Crystal record: YScInN3 (P-3m1)

YScInN3 was derived from YScInN3 (P3m1; itself made from ScN by substitution) by rearranging the Sc and Y atoms into a pattern of space group P-3m1.

Quantum ESPRESSO relaxed the cell in PBEsol, with GBRV 1.5 ultrasoft PBEsol pseudopotentials, cutoffs of 50 Ry for the orbitals and 400 Ry for the density, and Gaussian smearing of 0.02 eV. That geometry also served for revPBE (GPAW). A copy was also relaxed with the machine-learned potential PET-OMAD-S.

Computing times, on virtual CPUs of a shared server
Method | k-points | One run
PBEsol (Quantum ESPRESSO) | 9×9×2 | 2.3 min on 6 CPUs
revPBE (GPAW) | 9×9×2 | not given
PET-OMAD-S | n/a | under 1 s on 1 CPU
One run is the wall time to compute the 12-atom cell from scratch, at fixed geometry with those k-points, plus any analysis of its bands, orbitals and charges, which differs between methods.

The crystal is trigonal (P-3m1). Its primitive cell in POSCAR format:
YScInN3
1.0
1.6594 -2.8742 0
-3.3188 0 0
0 0 -15.8866
N Sc Y In
6 2 2 2
Direct
0.3333 0.6667 0.0797
0.3333 0.6667 0.5803
0 0 0.2491
0 0 0.7485
0.6667 0.3333 0.405
0.6667 0.3333 0.9238
0 0 0.0041
0.3333 0.6667 0.3247
0 0 0.4947
0.3333 0.6667 0.8341
0.6667 0.3333 0.1644
0.6667 0.3333 0.6644

Y has 6 N at 2.35 to 2.39 Å; Sc has 6 N at 2.26 to 2.30 Å; In has 6 N at 2.34 Å.

Method | Band gap (eV) | Formation energy (eV/atom) | Volume per atom (Å³) | Bulk modulus (GPa)
PBEsol | 1.09 | −1.245 | 12.63 | n/a
PET-OMAD-S | n/a | −1.240 | 12.63 | 175
revPBE | 1.21 | n/a | n/a | n/a

In PBEsol the gap is indirect; the valence edge is mainly N p; the conduction edge is mainly Y d and Sc d.

At 0 K, PET-OMAD-S finds no imaginary vibration in a supercell of 48 atoms.